Relaxed structures: Zr4ZnGa

In Zr4ZnGa, every Zn atom was replaced by Al, Cu or In. Each began in the structure of Zr4ZnGa, and the atoms and the lattice relaxed within its symmetry.

Zr4AlGa (I422), relaxed in PBEsol:
{"group": "I422", "cell": {"a": 6.705, "c": 5.34}, "sites": [["Al", "2a", 0, 0, 0], ["Ga", "2b", 0, 0, 0.5], ["Zr", "8j", 0.1521, 0.3479, 0.75]]}

Zr4InGa (I422), relaxed in PBEsol:
{"group": "I422", "cell": {"a": 6.776, "c": 5.49}, "sites": [["Ga", "2b", 0, 0, 0.5], ["In", "2a", 0, 0, 0], ["Zr", "8j", 0.1502, 0.3498, 0.75]]}
